Relaxed structures: Ge2SiC

One point defect at a time was put into Ge2SiC: C vacancy; Si interstitial. The perfect cell has 36 atoms. Its lattice was held, and the atoms relaxed.

A neutral C vacancy in Ge2SiC (P3m1), 36-atom cell, relaxed in r2SCAN (VASP):
{"group": "R3m", "cell": {"a": 10.674, "c": 18.063}, "sites": [["C", "3a", 0, 0, 0.2489], ["C", "3a", 0, 0, 0.5831], ["C", "18c", 0.006, 0.3362, 0.2476], ["Ge", "3a", 0, 0, 0.3583], ["Ge", "3a", 0, 0, 0.6954], ["Ge", "3a", 0, 0, 0.9369], ["Ge", "9b", 0.2115, 0.423, 0.5461], ["Ge", "9b", 0.219, 0.1095, 0.21], ["Ge", "9b", 0.2219, 0.4437, 0.2159], ["Ge", "18c", 0.0118, 0.342, 0.6918], ["Si", "9b", 0.1593, 0.0797, 0.0754], ["Si", "9b", 0.2199, 0.4397, 0.4144], ["Si", "9b", 0.2213, 0.4425, 0.0815]]}

A neutral C vacancy in Ge2SiC (P3m1), 36-atom cell, relaxed in PBEsol (GPAW):
{"group": "R3m", "cell": {"a": 10.622, "c": 18.169}, "sites": [["C", "3a", 0, 0, 0.2476], ["C", "3a", 0, 0, 0.5829], ["C", "18c", 0.0056, 0.3356, 0.2472], ["Ge", "3a", 0, 0, 0.3566], ["Ge", "3a", 0, 0, 0.6946], ["Ge", "3a", 0, 0, 0.9393], ["Ge", "9b", 0.2118, 0.4237, 0.5464], ["Ge", "9b", 0.2203, 0.1101, 0.2099], ["Ge", "9b", 0.2218, 0.4437, 0.2165], ["Ge", "18c", 0.0139, 0.3426, 0.6909], ["Si", "9b", 0.1583, 0.0792, 0.0763], ["Si", "9b", 0.2189, 0.4379, 0.415], ["Si", "9b", 0.2213, 0.4426, 0.0824]]}

A neutral Si interstitial in Ge2SiC (P3m1), 36-atom cell, relaxed in r2SCAN (VASP):
37
Lattice="0 6.1629 6.0209 -5.3372 3.0814 -6.0209 -5.3372 -3.0814 6.0209" pbc="T T T"
Ge -3.479 1.929 -3.72
Ge -7.098 2.129 -3.574
Si -4.893 4.879 -0.982
Ge -3.017 3.796 -0.351
Ge -8.84 0.995 -0.291
Ge -1.762 0.972 -0.29
Ge -5.288 1.063 -0.257
Ge -7.395 4.208 -0.165
Ge -5.563 7.381 -0.165
C -7.091 2.098 0.324
C -3.395 1.935 0.379
C -5.878 5.448 0.467
Ge -10.473 1.938 2.162
Ge -6.969 2.048 2.301
Ge -5.386 5.164 2.345
Ge -5.315 -1.04 2.373
Ge -3.351 2.005 2.384
Ge -1.633 4.981 2.384
Ge -8.951 5.083 2.446
Si -8.635 0.877 3.286
Si -5.19 1.028 3.34
Si -3.561 4.11 3.3
Si -7.106 4.066 3.376
Si -5.295 7.202 3.376
Si -1.517 1.083 3.52
Ge -5.281 1.04 5.731
Ge -7.123 4.048 5.764
Ge -3.631 4.151 5.781
C -5.292 -1.053 6.23
C -8.92 5.092 6.345
C -6.931 1.973 6.4
C -5.364 5.151 6.381
C -3.712 2.082 6.462
C -1.88 5.256 6.462
Si -7.044 3.981 9.36
Si -3.521 4.087 9.384
Si -5.255 0.772 9.541

A neutral Si interstitial in Ge2SiC (P3m1), 36-atom cell, relaxed in PBEsol (GPAW):
37
Lattice="0 6.1328 6.0564 -5.3111 3.0664 -6.0564 -5.3111 -3.0664 6.0564" pbc="T T T"
Ge -3.486 1.911 -3.772
Ge -7.079 2.13 -3.609
Si -6.754 4.146 -2.488
Si -4.839 4.838 -1.018
Ge -8.799 0.991 -0.288
Ge -1.764 0.969 -0.291
Ge -2.974 3.761 -0.328
Ge -5.272 1.066 -0.242
Ge -7.373 4.197 -0.168
Ge -5.551 7.353 -0.168
C -7.068 2.098 0.306
C -3.394 1.919 0.393
C -5.837 5.414 0.442
Ge -10.389 1.909 2.116
Ge -6.938 2.064 2.285
Ge -5.337 5.126 2.322
Ge -5.322 -1.016 2.377
Ge -3.289 1.974 2.394
Ge -1.583 4.928 2.394
Ge -8.925 5.066 2.447
Si -8.563 0.855 3.335
Si -5.163 1.054 3.374
Si -7.07 4.066 3.417
Si -3.531 4.083 3.36
Si -5.286 7.156 3.417
Si -10.509 3.776 3.569
Ge -5.262 1.043 5.765
Ge -7.1 4.032 5.815
Ge -3.623 4.136 5.842
C -5.283 -1.038 6.227
C -6.899 1.98 6.449
C -8.891 5.072 6.362
C -5.356 5.136 6.421
C -3.706 2.094 6.506
C -1.896 5.229 6.506
Si -7.035 3.945 9.43
Si -3.529 4.081 9.457
